Relaxed structures: InAl2GaO6

In InAl2GaO6, every In atom was replaced by Sc, La or Lu. Each began in the structure of InAl2GaO6, and the atoms and the lattice relaxed within its symmetry.

LaAl2GaO6 (R3), held on the lattice of InAl2GaO6, relaxed in PBEsol:
{"group": "R3", "cell": {"a": 5.031, "c": 13.422}, "sites": [["Al", "3a", 0, 0, 0.1521], ["Al", "3a", 0, 0, 0.3554], ["Ga", "3a", 0, 0, 0.8418], ["La", "3a", 0, 0, 0.6052], ["O", "9b", 0.0093, 0.6873, 0.4276], ["O", "9b", 0.1232, 0.3569, 0.9209]]}
